Relaxed structures: UTl3

In UTl3, one U atom in 8 was replaced by Y, La or Hf. All runs used one cell of 32 atoms, in which the atoms and the lattice relaxed.

UTl3 (Pm-3m), spin-polarized, relaxed in PBEsol:
{"group": "Pm-3m", "cell": {"a": 4.656}, "sites": [["Tl", "3c", 0, 0.5, 0.5], ["U", "1a", 0, 0, 0]]}

UTl3 (Pm-3m), spin-polarized, relaxed in LDA:
{"group": "Pm-3m", "cell": {"a": 4.605}, "sites": [["Tl", "3c", 0, 0.5, 0.5], ["U", "1a", 0, 0, 0]]}

UTl3 (Pm-3m), spin-polarized, relaxed in HSE06:
{"group": "Pm-3m", "cell": {"a": 4.783}, "sites": [["Tl", "3c", 0, 0.5, 0.5], ["U", "1a", 0, 0, 0]]}

Y substituting for U in UTl3 (Pm-3m), 1 in 8, spin-polarized, relaxed in PBEsol:
{"group": "Pm-3m", "cell": {"a": 9.315}, "sites": [["Tl", "12i", 0, 0.2506, 0.2506], ["Tl", "12j", 0.2501, 0.2501, 0.5], ["U", "1b", 0.5, 0.5, 0.5], ["U", "3c", 0, 0.5, 0.5], ["U", "3d", 0, 0, 0.5], ["Y", "1a", 0, 0, 0]]}

Y substituting for U in UTl3 (Pm-3m), 1 in 8, spin-polarized, relaxed in LDA:
{"group": "Pm-3m", "cell": {"a": 9.211}, "sites": [["Tl", "12i", 0, 0.2505, 0.2505], ["Tl", "12j", 0.2501, 0.2501, 0.5], ["U", "1b", 0.5, 0.5, 0.5], ["U", "3c", 0, 0.5, 0.5], ["U", "3d", 0, 0, 0.5], ["Y", "1a", 0, 0, 0]]}

Y substituting for U in UTl3 (Pm-3m), 1 in 8, spin-polarized, relaxed in HSE06:
{"group": "Pm-3m", "cell": {"a": 9.556}, "sites": [["Tl", "12i", 0, 0.2489, 0.2489], ["Tl", "12j", 0.2498, 0.2498, 0.5], ["U", "1b", 0.5, 0.5, 0.5], ["U", "3c", 0, 0.5, 0.5], ["U", "3d", 0, 0, 0.5], ["Y", "1a", 0, 0, 0]]}

La substituting for U in UTl3 (Pm-3m), 1 in 8, spin-polarized, relaxed in PBEsol:
{"group": "Pm-3m", "cell": {"a": 9.346}, "sites": [["La", "1a", 0, 0, 0], ["Tl", "12i", 0, 0.253, 0.253], ["Tl", "12j", 0.2504, 0.2504, 0.5], ["U", "1b", 0.5, 0.5, 0.5], ["U", "3c", 0, 0.5, 0.5], ["U", "3d", 0, 0, 0.5]]}

La substituting for U in UTl3 (Pm-3m), 1 in 8, spin-polarized, relaxed in LDA:
{"group": "Pm-3m", "cell": {"a": 9.243}, "sites": [["La", "1a", 0, 0, 0], ["Tl", "12i", 0, 0.2531, 0.2531], ["Tl", "12j", 0.2504, 0.2504, 0.5], ["U", "1b", 0.5, 0.5, 0.5], ["U", "3c", 0, 0.5, 0.5], ["U", "3d", 0, 0, 0.5]]}

La substituting for U in UTl3 (Pm-3m), 1 in 8, spin-polarized, relaxed in HSE06:
{"group": "Pm-3m", "cell": {"a": 9.586}, "sites": [["La", "1a", 0, 0, 0], ["Tl", "12i", 0, 0.2516, 0.2516], ["Tl", "12j", 0.25, 0.25, 0.5], ["U", "1b", 0.5, 0.5, 0.5], ["U", "3c", 0, 0.5, 0.5], ["U", "3d", 0, 0, 0.5]]}

Hf substituting for U in UTl3 (Pm-3m), 1 in 8, spin-polarized, relaxed in PBEsol:
{"group": "Pm-3m", "cell": {"a": 9.28}, "sites": [["Hf", "1a", 0, 0, 0], ["Tl", "12i", 0, 0.2479, 0.2479], ["Tl", "12j", 0.2498, 0.2498, 0.5], ["U", "1b", 0.5, 0.5, 0.5], ["U", "3c", 0, 0.5, 0.5], ["U", "3d", 0, 0, 0.5]]}

Hf substituting for U in UTl3 (Pm-3m), 1 in 8, spin-polarized, relaxed in LDA:
{"group": "Pm-3m", "cell": {"a": 9.179}, "sites": [["Hf", "1a", 0, 0, 0], ["Tl", "12i", 0, 0.2478, 0.2478], ["Tl", "12j", 0.2498, 0.2498, 0.5], ["U", "1b", 0.5, 0.5, 0.5], ["U", "3c", 0, 0.5, 0.5], ["U", "3d", 0, 0, 0.5]]}

Hf substituting for U in UTl3 (Pm-3m), 1 in 8, spin-polarized, relaxed in HSE06:
{"group": "Pm-3m", "cell": {"a": 9.51}, "sites": [["Hf", "1a", 0, 0, 0], ["Tl", "12i", 0, 0.2458, 0.2458], ["Tl", "12j", 0.2493, 0.2493, 0.5], ["U", "1b", 0.5, 0.5, 0.5], ["U", "3c", 0, 0.5, 0.5], ["U", "3d", 0, 0, 0.5]]}
